Relaxed structures: La5AgPb3

Biaxial strain was applied to La5AgPb3 in the (10-10) plane. Positive strain is tensile. Indices refer to the conventional cell of the ordered crystal (P63/mcm). The atoms and the rest of the lattice relaxed, so that the only stress is the imposed one.

La5AgPb3 (P63/mcm), relaxed in PBE (VASP):
{"group": "P6_3/mcm", "cell": {"a": 9.884, "c": 6.966}, "sites": [["Ag", "2b", 0, 0, 0], ["La", "4d", "1/3", "2/3", 0], ["La", "6g", 0, 0.2726, 0.75], ["Pb", "6g", 0, 0.3775, 0.25]]}

La5AgPb3 (P63/mcm), +0.8% biaxial strain in the (10-10) plane, relaxed in r2SCAN (VASP):
{"group": "Cmcm", "cell": {"a": 16.928, "b": 9.916, "c": 7.06}, "sites": [["Ag", "4a", 0, 0, 0], ["La", "4c", 0, 0.2692, 0.75], ["La", "8e", 0.1664, 0.5, 0], ["La", "8g", 0.1349, 0.1346, 0.25], ["Pb", "4c", 0, 0.3792, 0.25], ["Pb", "8g", 0.1898, 0.1888, 0.75]]}

La5AgPb3 (P63/mcm), +0.8% biaxial strain in the (10-10) plane, relaxed in PBE (VASP):
{"group": "Cmcm", "cell": {"a": 17.008, "b": 9.963, "c": 7.022}, "sites": [["Ag", "4a", 0, 0, 0], ["La", "4c", 0, 0.2714, 0.75], ["La", "8e", 0.1662, 0.5, 0], ["La", "8g", 0.1361, 0.1358, 0.25], ["Pb", "4c", 0, 0.3782, 0.25], ["Pb", "8g", 0.1893, 0.1883, 0.75]]}

La5AgPb3 (P63/mcm), +1.6% biaxial strain in the (10-10) plane, relaxed in r2SCAN (VASP):
{"group": "Cmcm", "cell": {"a": 16.819, "b": 9.995, "c": 7.116}, "sites": [["Ag", "4a", 0, 0, 0], ["La", "4c", 0, 0.2684, 0.75], ["La", "8e", 0.1663, 0.5, 0], ["La", "8g", 0.1346, 0.1343, 0.25], ["Pb", "4c", 0, 0.3801, 0.25], ["Pb", "8g", 0.1904, 0.1883, 0.75]]}

La5AgPb3 (P63/mcm), +1.6% biaxial strain in the (10-10) plane, relaxed in PBE (VASP):
{"group": "Cmcm", "cell": {"a": 16.898, "b": 10.042, "c": 7.078}, "sites": [["Ag", "4a", 0, 0, 0], ["La", "4c", 0, 0.2705, 0.75], ["La", "8e", 0.1659, 0.5, 0], ["La", "8g", 0.1358, 0.1355, 0.25], ["Pb", "4c", 0, 0.3791, 0.25], ["Pb", "8g", 0.19, 0.1878, 0.75]]}

La5AgPb3 (P63/mcm), +2.4% biaxial strain in the (10-10) plane, relaxed in r2SCAN (VASP):
{"group": "Cmcm", "cell": {"a": 16.713, "b": 10.074, "c": 7.172}, "sites": [["Ag", "4a", 0, 0, 0], ["La", "4c", 0, 0.2673, 0.75], ["La", "8e", 0.1662, 0.5, 0], ["La", "8g", 0.1343, 0.1342, 0.25], ["Pb", "4c", 0, 0.381, 0.25], ["Pb", "8g", 0.1911, 0.1876, 0.75]]}

La5AgPb3 (P63/mcm), +2.4% biaxial strain in the (10-10) plane, relaxed in PBE (VASP):
{"group": "Cmcm", "cell": {"a": 16.79, "b": 10.121, "c": 7.134}, "sites": [["Ag", "4a", 0, 0, 0], ["La", "4c", 0, 0.2696, 0.75], ["La", "8e", 0.1658, 0.5, 0], ["La", "8g", 0.1355, 0.1353, 0.25], ["Pb", "4c", 0, 0.3801, 0.25], ["Pb", "8g", 0.1906, 0.1872, 0.75]]}

La5AgPb3 (P63/mcm), +2.4% biaxial strain in the (10-10) plane, other dimensions held, relaxed in r2SCAN (VASP):
{"group": "Cmcm", "cell": {"a": 17.04, "b": 10.074, "c": 7.172}, "sites": [["Ag", "4a", 0, 0, 0], ["La", "4c", 0, 0.2673, 0.75], ["La", "8e", 0.1662, 0.5, 0], ["La", "8g", 0.1342, 0.134, 0.25], ["Pb", "4c", 0, 0.3801, 0.25], ["Pb", "8g", 0.1904, 0.1885, 0.75]]}

La5AgPb3 (P63/mcm), +2.4% biaxial strain in the (10-10) plane, other dimensions held, relaxed in PBE (VASP):
{"group": "Cmcm", "cell": {"a": 17.12, "b": 10.121, "c": 7.134}, "sites": [["Ag", "4a", 0, 0, 0], ["La", "4c", 0, 0.2695, 0.75], ["La", "8e", 0.1659, 0.5, 0], ["La", "8g", 0.1354, 0.1351, 0.25], ["Pb", "4c", 0, 0.3792, 0.25], ["Pb", "8g", 0.19, 0.1881, 0.75]]}
